Relaxed structures: AgCuZnGeTe4

In AgCuZnGeTe4, one Ag atom in 4 was replaced by Au or Pb. All runs used one cell of 32 atoms, in which the atoms and the lattice relaxed.

AgCuZnGeTe4 (I-4), relaxed in optPBE-vdW (VASP):
{"group": "I-4", "cell": {"a": 6.24, "c": 12.44}, "sites": [["Ag", "2a", 0, 0, 0], ["Cu", "2b", 0, 0, 0.5], ["Ge", "2d", 0, 0.5, 0.75], ["Te", "8g", 0.2355, 0.7607, 0.6229], ["Zn", "2c", 0, 0.5, 0.25]]}

AgCuZnGeTe4 (I-4), relaxed in HSE06 (our DFT code):
{"group": "I-4", "cell": {"a": 6.134, "c": 12.385}, "sites": [["Ag", "2a", 0, 0, 0], ["Cu", "2b", 0, 0, 0.5], ["Ge", "2d", 0, 0.5, 0.75], ["Te", "8g", 0.2324, 0.7565, 0.6254], ["Zn", "2c", 0, 0.5, 0.25]]}

Au substituting for Ag in AgCuZnGeTe4 (I-4), 1 in 4, relaxed in r2SCAN (our DFT code):
{"group": "I-4", "cell": {"a": 8.667, "c": 24.531}, "sites": [["Ag", "2b", 0, 0, 0.5], ["Ag", "2c", 0, 0.5, 0.25], ["Ag", "2d", 0, 0.5, 0.75], ["Au", "2a", 0, 0, 0], ["Cu", "4e", 0, 0, 0.2505], ["Cu", "4f", 0, 0.5, 0.0002], ["Ge", "8g", 0.2489, 0.2495, 0.8753], ["Te", "8g", 0.0014, 0.2612, 0.9393], ["Te", "8g", 0.0024, 0.7625, 0.6877], ["Te", "8g", 0.0025, 0.7636, 0.1881], ["Te", "8g", 0.0031, 0.263, 0.4381], ["Zn", "8g", 0.2491, 0.2503, 0.1248]]}

Au substituting for Ag in AgCuZnGeTe4 (I-4), 1 in 4, relaxed in PBEsol (our DFT code):
{"group": "I-4", "cell": {"a": 8.62, "c": 24.187}, "sites": [["Ag", "2b", 0, 0, 0.5], ["Ag", "2c", 0, 0.5, 0.25], ["Ag", "2d", 0, 0.5, 0.75], ["Au", "2a", 0, 0, 0], ["Cu", "4e", 0, 0, 0.2503], ["Cu", "4f", 0, 0.5, 0.0003], ["Ge", "8g", 0.249, 0.2496, 0.8751], ["Te", "8g", 0.0005, 0.7386, 0.9398], ["Te", "8g", 0.0005, 0.7622, 0.6887], ["Te", "8g", 0.0006, 0.7629, 0.189], ["Te", "8g", 0.0014, 0.2624, 0.4389], ["Zn", "8g", 0.2493, 0.2505, 0.1249]]}

Au substituting for Ag in AgCuZnGeTe4 (I-4), 1 in 4, relaxed in optPBE-vdW (VASP):
{"group": "I-4", "cell": {"a": 8.822, "c": 24.858}, "sites": [["Ag", "2b", 0, 0, 0.5], ["Ag", "2c", 0, 0.5, 0.25], ["Ag", "2d", 0, 0.5, 0.75], ["Au", "2a", 0, 0, 0], ["Cu", "4e", 0, 0, 0.2504], ["Cu", "4f", 0, 0.5, 0.0002], ["Ge", "8g", 0.2492, 0.2497, 0.8752], ["Te", "8g", 0.0006, 0.261, 0.9395], ["Te", "8g", 0.0014, 0.7622, 0.6882], ["Te", "8g", 0.0018, 0.763, 0.1886], ["Te", "8g", 0.0023, 0.2625, 0.4386], ["Zn", "8g", 0.2491, 0.2507, 0.1248]]}

Au substituting for Ag in AgCuZnGeTe4 (I-4), 1 in 4, relaxed in HSE06 (our DFT code):
{"group": "I-4", "cell": {"a": 8.67, "c": 24.719}, "sites": [["Ag", "2b", 0, 0, 0.5], ["Ag", "2c", 0, 0.5, 0.25], ["Ag", "2d", 0, 0.5, 0.75], ["Au", "2a", 0, 0, 0], ["Cu", "4e", 0, 0, 0.2506], ["Cu", "4f", 0, 0.5, 0], ["Ge", "8g", 0.2489, 0.2492, 0.8754], ["Te", "8g", 0.0043, 0.2596, 0.9386], ["Te", "8g", 0.0054, 0.7625, 0.1874], ["Te", "8g", 0.0055, 0.7613, 0.6868], ["Te", "8g", 0.0059, 0.2621, 0.4374], ["Zn", "8g", 0.2491, 0.2502, 0.1247]]}

Pb substituting for Ag in AgCuZnGeTe4 (I-4), 1 in 4, relaxed in r2SCAN (our DFT code):
{"group": "I-4", "cell": {"a": 8.782, "c": 24.799}, "sites": [["Ag", "2b", 0, 0, 0.5], ["Ag", "2c", 0, 0.5, 0.25], ["Ag", "2d", 0, 0.5, 0.75], ["Cu", "4e", 0, 0, 0.2474], ["Cu", "4f", 0, 0.5, 0.003], ["Ge", "8g", 0.2433, 0.2475, 0.3723], ["Pb", "2a", 0, 0, 0], ["Te", "8g", 0.0003, 0.7391, 0.4378], ["Te", "8g", 0.0003, 0.7134, 0.93], ["Te", "8g", 0.0007, 0.7614, 0.1885], ["Te", "8g", 0.0007, 0.7665, 0.6913], ["Zn", "8g", 0.2405, 0.752, 0.3714]]}

Pb substituting for Ag in AgCuZnGeTe4 (I-4), 1 in 4, relaxed in PBEsol (our DFT code):
{"group": "I-4", "cell": {"a": 8.731, "c": 24.407}, "sites": [["Ag", "2b", 0, 0, 0.5], ["Ag", "2c", 0, 0.5, 0.25], ["Ag", "2d", 0, 0.5, 0.75], ["Cu", "4e", 0, 0, 0.2476], ["Cu", "4f", 0, 0.5, 0.0045], ["Ge", "8g", 0.2432, 0.2475, 0.3723], ["Pb", "2a", 0, 0, 0], ["Te", "8g", 0.0008, 0.2347, 0.692], ["Te", "8g", 0.0012, 0.239, 0.1893], ["Te", "8g", 0.0023, 0.7406, 0.4385], ["Te", "8g", 0.0024, 0.7107, 0.931], ["Zn", "8g", 0.241, 0.752, 0.3714]]}

Pb substituting for Ag in AgCuZnGeTe4 (I-4), 1 in 4, relaxed in optPBE-vdW (VASP):
{"group": "I-4", "cell": {"a": 8.935, "c": 25.103}, "sites": [["Ag", "2b", 0, 0, 0.5], ["Ag", "2c", 0, 0.5, 0.25], ["Ag", "2d", 0, 0.5, 0.75], ["Cu", "4e", 0, 0, 0.2479], ["Cu", "4f", 0, 0.5, 0.0048], ["Ge", "8g", 0.2438, 0.2478, 0.3724], ["Pb", "2a", 0, 0, 0], ["Te", "8g", 0.0001, 0.2387, 0.1891], ["Te", "8g", 0.0003, 0.7652, 0.6915], ["Te", "8g", 0.0011, 0.7408, 0.4379], ["Te", "8g", 0.0015, 0.7125, 0.9312], ["Zn", "8g", 0.2408, 0.7517, 0.3713]]}

Pb substituting for Ag in AgCuZnGeTe4 (I-4), 1 in 4, relaxed in HSE06 (our DFT code):
{"group": "I-4", "cell": {"a": 8.774, "c": 25.075}, "sites": [["Ag", "2b", 0, 0, 0.5], ["Ag", "2c", 0, 0.5, 0.25], ["Ag", "2d", 0, 0.5, 0.75], ["Cu", "4e", 0, 0, 0.2472], ["Cu", "4f", 0, 0.5, 0.0034], ["Ge", "8g", 0.2435, 0.2467, 0.3719], ["Pb", "2a", 0, 0, 0], ["Te", "8g", 0.0025, 0.7657, 0.6905], ["Te", "8g", 0.0028, 0.2846, 0.9295], ["Te", "8g", 0.0032, 0.2593, 0.4367], ["Te", "8g", 0.0034, 0.7601, 0.1877], ["Zn", "8g", 0.2406, 0.7519, 0.3716]]}
